Relaxed structures: AgCuZnSnTe4

In AgCuZnSnTe4, one Sn atom in 4 was replaced by Ti, In or Bi. All runs used one cell of 32 atoms, in which the atoms and the lattice relaxed.

AgCuZnSnTe4 (I-4), relaxed in PBEsol:
{"group": "I-4", "cell": {"a": 6.259, "c": 12.094}, "sites": [["Ag", "2a", 0, 0, 0], ["Cu", "2b", 0, 0, 0.5], ["Sn", "2c", 0, 0.5, 0.25], ["Te", "8g", 0.2245, 0.2494, 0.617], ["Zn", "2d", 0, 0.5, 0.75]]}

AgCuZnSnTe4 (I-4), relaxed in r2SCAN+D3(BJ):
{"group": "I-4", "cell": {"a": 6.242, "c": 12.27}, "sites": [["Ag", "2a", 0, 0, 0], ["Cu", "2b", 0, 0, 0.5], ["Sn", "2c", 0, 0.5, 0.25], ["Te", "8g", 0.2259, 0.2467, 0.6192], ["Zn", "2d", 0, 0.5, 0.75]]}

AgCuZnSnTe4 (I-4), relaxed in HSE06:
{"group": "I-4", "cell": {"a": 6.237, "c": 12.596}, "sites": [["Ag", "2a", 0, 0, 0], ["Cu", "2b", 0, 0, 0.5], ["Sn", "2c", 0, 0.5, 0.25], ["Te", "8g", 0.231, 0.2444, 0.6212], ["Zn", "2d", 0, 0.5, 0.75]]}

AgCuZnSnTe4 (I-4), relaxed in HISS:
{"group": "I-4", "cell": {"a": 6.199, "c": 12.59}, "sites": [["Ag", "2a", 0, 0, 0], ["Cu", "2b", 0, 0, 0.5], ["Sn", "2c", 0, 0.5, 0.25], ["Te", "8g", 0.2311, 0.2444, 0.6222], ["Zn", "2d", 0, 0.5, 0.75]]}

Ti substituting for Sn in AgCuZnSnTe4 (I-4), 1 in 4, relaxed in r2SCAN:
{"group": "I-4", "cell": {"a": 8.84, "c": 24.608}, "sites": [["Ag", "8g", 0.2405, 0.2532, 0.8731], ["Cu", "8g", 0.2491, 0.7493, 0.3745], ["Sn", "2a", 0, 0, 0], ["Sn", "2b", 0, 0, 0.5], ["Sn", "2c", 0, 0.5, 0.25], ["Te", "8g", 0.0108, 0.7591, 0.3156], ["Te", "8g", 0.0109, 0.2569, 0.0667], ["Te", "8g", 0.0146, 0.2607, 0.5649], ["Te", "8g", 0.0197, 0.748, 0.8098], ["Ti", "2d", 0, 0.5, 0.75], ["Zn", "4e", 0, 0, 0.2497], ["Zn", "4f", 0, 0.5, 0.0018]]}

Ti substituting for Sn in AgCuZnSnTe4 (I-4), 1 in 4, relaxed in PBEsol:
{"group": "I-4", "cell": {"a": 8.79, "c": 24.175}, "sites": [["Ag", "8g", 0.2403, 0.2542, 0.8727], ["Cu", "8g", 0.2489, 0.251, 0.1253], ["Sn", "2a", 0, 0, 0], ["Sn", "2b", 0, 0, 0.5], ["Sn", "2c", 0, 0.5, 0.25], ["Te", "8g", 0.0091, 0.2594, 0.068], ["Te", "8g", 0.0102, 0.7611, 0.3164], ["Te", "8g", 0.0142, 0.2638, 0.5659], ["Te", "8g", 0.02, 0.7486, 0.8102], ["Ti", "2d", 0, 0.5, 0.75], ["Zn", "4e", 0, 0, 0.2494], ["Zn", "4f", 0, 0.5, 0.0022]]}

Ti substituting for Sn in AgCuZnSnTe4 (I-4), 1 in 4, relaxed in r2SCAN+D3(BJ):
{"group": "I-4", "cell": {"a": 8.788, "c": 24.42}, "sites": [["Ag", "8g", 0.2396, 0.2533, 0.8728], ["Cu", "8g", 0.2487, 0.7492, 0.3747], ["Sn", "2a", 0, 0, 0], ["Sn", "2b", 0, 0, 0.5], ["Sn", "2c", 0, 0.5, 0.25], ["Te", "8g", 0.0104, 0.2573, 0.0668], ["Te", "8g", 0.0105, 0.7596, 0.3157], ["Te", "8g", 0.0143, 0.2613, 0.565], ["Te", "8g", 0.0207, 0.7486, 0.8098], ["Ti", "2d", 0, 0.5, 0.75], ["Zn", "4e", 0, 0, 0.2496], ["Zn", "4f", 0, 0.5, 0.0018]]}

Ti substituting for Sn in AgCuZnSnTe4 (I-4), 1 in 4, relaxed in HSE06:
{"group": "I-4", "cell": {"a": 8.802, "c": 25.034}, "sites": [["Ag", "8g", 0.242, 0.253, 0.8731], ["Cu", "8g", 0.2495, 0.2502, 0.1251], ["Sn", "2a", 0, 0, 0], ["Sn", "2b", 0, 0, 0.5], ["Sn", "2c", 0, 0.5, 0.25], ["Te", "8g", 0.0096, 0.2549, 0.0658], ["Te", "8g", 0.0105, 0.7567, 0.3149], ["Te", "8g", 0.0127, 0.2589, 0.5641], ["Te", "8g", 0.0179, 0.746, 0.8093], ["Ti", "2d", 0, 0.5, 0.75], ["Zn", "4e", 0, 0, 0.2502], ["Zn", "4f", 0, 0.5, 0.0017]]}

Ti substituting for Sn in AgCuZnSnTe4 (I-4), 1 in 4, relaxed in HISS:
{"group": "I-4", "cell": {"a": 8.754, "c": 25.0}, "sites": [["Ag", "8g", 0.2426, 0.2526, 0.8733], ["Cu", "8g", 0.2494, 0.2502, 0.1251], ["Sn", "2a", 0, 0, 0], ["Sn", "2b", 0, 0, 0.5], ["Sn", "2c", 0, 0.5, 0.25], ["Te", "8g", 0.0098, 0.2546, 0.0651], ["Te", "8g", 0.0106, 0.7561, 0.3143], ["Te", "8g", 0.0127, 0.2582, 0.5636], ["Te", "8g", 0.0174, 0.7466, 0.8092], ["Ti", "2d", 0, 0.5, 0.75], ["Zn", "4e", 0, 0, 0.2503], ["Zn", "4f", 0, 0.5, 0.0016]]}

In substituting for Sn in AgCuZnSnTe4 (I-4), 1 in 4, relaxed in r2SCAN:
{"group": "I-4", "cell": {"a": 8.853, "c": 24.74}, "sites": [["Ag", "8g", 0.2479, 0.751, 0.1256], ["Cu", "8g", 0.2478, 0.2497, 0.1253], ["In", "2d", 0, 0.5, 0.75], ["Sn", "2a", 0, 0, 0], ["Sn", "2b", 0, 0, 0.5], ["Sn", "2c", 0, 0.5, 0.25], ["Te", "8g", 0.0135, 0.2615, 0.0643], ["Te", "8g", 0.0136, 0.2577, 0.5665], ["Te", "8g", 0.0138, 0.7597, 0.315], ["Te", "8g", 0.0139, 0.7596, 0.8152], ["Zn", "4e", 0, 0, 0.2477], ["Zn", "4f", 0, 0.5, 0.5018]]}

In substituting for Sn in AgCuZnSnTe4 (I-4), 1 in 4, relaxed in PBEsol:
{"group": "I-4", "cell": {"a": 8.789, "c": 24.449}, "sites": [["Ag", "8g", 0.2477, 0.7506, 0.1254], ["Cu", "8g", 0.2476, 0.2489, 0.1251], ["In", "2d", 0, 0.5, 0.75], ["Sn", "2a", 0, 0, 0], ["Sn", "2b", 0, 0, 0.5], ["Sn", "2c", 0, 0.5, 0.25], ["Te", "8g", 0.0129, 0.761, 0.8159], ["Te", "8g", 0.0129, 0.2611, 0.5676], ["Te", "8g", 0.0129, 0.2654, 0.0653], ["Te", "8g", 0.0136, 0.7621, 0.3159], ["Zn", "4e", 0, 0, 0.2487], ["Zn", "4f", 0, 0.5, 0.5021]]}

In substituting for Sn in AgCuZnSnTe4 (I-4), 1 in 4, relaxed in r2SCAN+D3(BJ):
{"group": "I-4", "cell": {"a": 8.8, "c": 24.564}, "sites": [["Ag", "8g", 0.2477, 0.7509, 0.1256], ["Cu", "8g", 0.2477, 0.2499, 0.1252], ["In", "2d", 0, 0.5, 0.75], ["Sn", "2a", 0, 0, 0], ["Sn", "2b", 0, 0, 0.5], ["Sn", "2c", 0, 0.5, 0.25], ["Te", "8g", 0.0134, 0.2621, 0.0643], ["Te", "8g", 0.0135, 0.2581, 0.5666], ["Te", "8g", 0.0137, 0.7602, 0.315], ["Te", "8g", 0.014, 0.7599, 0.8152], ["Zn", "4e", 0, 0, 0.2478], ["Zn", "4f", 0, 0.5, 0.5019]]}

In substituting for Sn in AgCuZnSnTe4 (I-4), 1 in 4, relaxed in HSE06:
{"group": "I-4", "cell": {"a": 8.787, "c": 25.32}, "sites": [["Ag", "8g", 0.2477, 0.7511, 0.1258], ["Cu", "8g", 0.2468, 0.2499, 0.1252], ["In", "2d", 0, 0.5, 0.75], ["Sn", "2a", 0, 0, 0], ["Sn", "2b", 0, 0, 0.5], ["Sn", "2c", 0, 0.5, 0.25], ["Te", "8g", 0.0116, 0.2598, 0.0633], ["Te", "8g", 0.0124, 0.2553, 0.5656], ["Te", "8g", 0.0126, 0.758, 0.314], ["Te", "8g", 0.0133, 0.7581, 0.8147], ["Zn", "4e", 0, 0, 0.2474], ["Zn", "4f", 0, 0.5, 0.5021]]}

Bi substituting for Sn in AgCuZnSnTe4 (I-4), 1 in 4, relaxed in r2SCAN:
{"group": "I-4", "cell": {"a": 8.917, "c": 24.724}, "sites": [["Ag", "8g", 0.2481, 0.2511, 0.3753], ["Bi", "2d", 0, 0.5, 0.75], ["Cu", "8g", 0.2447, 0.2512, 0.1238], ["Sn", "2a", 0, 0, 0], ["Sn", "2b", 0, 0, 0.5], ["Sn", "2c", 0, 0.5, 0.25], ["Te", "8g", 0.0115, 0.2644, 0.0632], ["Te", "8g", 0.0139, 0.7752, 0.8186], ["Te", "8g", 0.0148, 0.7588, 0.3154], ["Te", "8g", 0.015, 0.2581, 0.5669], ["Zn", "4e", 0, 0, 0.25], ["Zn", "4f", 0, 0.5, 0.503]]}

Bi substituting for Sn in AgCuZnSnTe4 (I-4), 1 in 4, relaxed in PBEsol:
{"group": "I-4", "cell": {"a": 8.861, "c": 24.312}, "sites": [["Ag", "8g", 0.2482, 0.2505, 0.3753], ["Bi", "2d", 0, 0.5, 0.75], ["Cu", "8g", 0.245, 0.2506, 0.1237], ["Sn", "2a", 0, 0, 0], ["Sn", "2b", 0, 0, 0.5], ["Sn", "2c", 0, 0.5, 0.25], ["Te", "8g", 0.0105, 0.2655, 0.0643], ["Te", "8g", 0.013, 0.7762, 0.8191], ["Te", "8g", 0.0143, 0.26, 0.5676], ["Te", "8g", 0.0144, 0.7601, 0.3166], ["Zn", "4e", 0, 0, 0.2508], ["Zn", "4f", 0, 0.5, 0.5027]]}

Bi substituting for Sn in AgCuZnSnTe4 (I-4), 1 in 4, relaxed in r2SCAN+D3(BJ):
{"group": "I-4", "cell": {"a": 8.856, "c": 24.586}, "sites": [["Ag", "8g", 0.248, 0.2511, 0.3752], ["Bi", "2d", 0, 0.5, 0.75], ["Cu", "8g", 0.2443, 0.2513, 0.1237], ["Sn", "2a", 0, 0, 0], ["Sn", "2b", 0, 0, 0.5], ["Sn", "2c", 0, 0.5, 0.25], ["Te", "8g", 0.0111, 0.2644, 0.063], ["Te", "8g", 0.014, 0.7758, 0.8186], ["Te", "8g", 0.0149, 0.759, 0.3155], ["Te", "8g", 0.015, 0.2577, 0.5669], ["Zn", "4e", 0, 0, 0.2503], ["Zn", "4f", 0, 0.5, 0.5033]]}

Bi substituting for Sn in AgCuZnSnTe4 (I-4), 1 in 4, relaxed in HSE06:
{"group": "I-4", "cell": {"a": 8.852, "c": 25.278}, "sites": [["Ag", "8g", 0.2477, 0.2512, 0.3754], ["Bi", "2d", 0, 0.5, 0.75], ["Cu", "8g", 0.2448, 0.2518, 0.124], ["Sn", "2a", 0, 0, 0], ["Sn", "2b", 0, 0, 0.5], ["Sn", "2c", 0, 0.5, 0.25], ["Te", "8g", 0.0106, 0.2604, 0.0624], ["Te", "8g", 0.0126, 0.7722, 0.818], ["Te", "8g", 0.013, 0.7564, 0.3143], ["Te", "8g", 0.0135, 0.2544, 0.5655], ["Zn", "4e", 0, 0, 0.2499], ["Zn", "4f", 0, 0.5, 0.5028]]}
